Relaxed structures: In2GaAlO6

In In2GaAlO6, one In atom in 6 was replaced by Si, Sn or Hg. All runs used one cell of 30 atoms, in which the atoms and the lattice relaxed.

Si substituting for In in In2GaAlO6 (P-6m2), 1 in 6, relaxed in PBE (VASP):
{"group": "P31m", "cell": {"a": 5.684, "c": 12.122}, "sites": [["Al", "3c", 0, 0.674, 0.5048], ["Ga", "3c", 0, 0.329, 0.9977], ["In", "1a", 0, 0, 0.2557], ["In", "2b", "1/3", "2/3", 0.2562], ["In", "2b", "1/3", "2/3", 0.7465], ["O", "1a", 0, 0, 0.0092], ["O", "1a", 0, 0, 0.493], ["O", "2b", "1/3", "2/3", 0.5164], ["O", "2b", "1/3", "2/3", 0.9782], ["O", "3c", 0, 0.2788, 0.8244], ["O", "3c", 0, 0.3399, 0.1625], ["O", "3c", 0, 0.6602, 0.3495], ["O", "3c", 0, 0.7196, 0.6623], ["Si", "1a", 0, 0, 0.744]]}

Hg substituting for In in In2GaAlO6 (P-6m2), 1 in 6, spin-polarized, relaxed in PBE (VASP):
{"group": "P31m", "cell": {"a": 5.787, "c": 12.186}, "sites": [["Al", "3c", 0, 0.3329, 0.5021], ["Ga", "3c", 0, 0.6665, 0.9985], ["Hg", "1a", 0, 0, 0.2526], ["In", "1a", 0, 0, 0.7446], ["In", "2b", "1/3", "2/3", 0.255], ["In", "2b", "1/3", "2/3", 0.7466], ["O", "1a", 0, 0, 0.0008], ["O", "1a", 0, 0, 0.501], ["O", "2b", "1/3", "2/3", 0.504], ["O", "2b", "1/3", "2/3", 0.994], ["O", "3c", 0, 0.3338, 0.6566], ["O", "3c", 0, 0.3498, 0.3483], ["O", "3c", 0, 0.6476, 0.1612], ["O", "3c", 0, 0.6687, 0.8338]]}
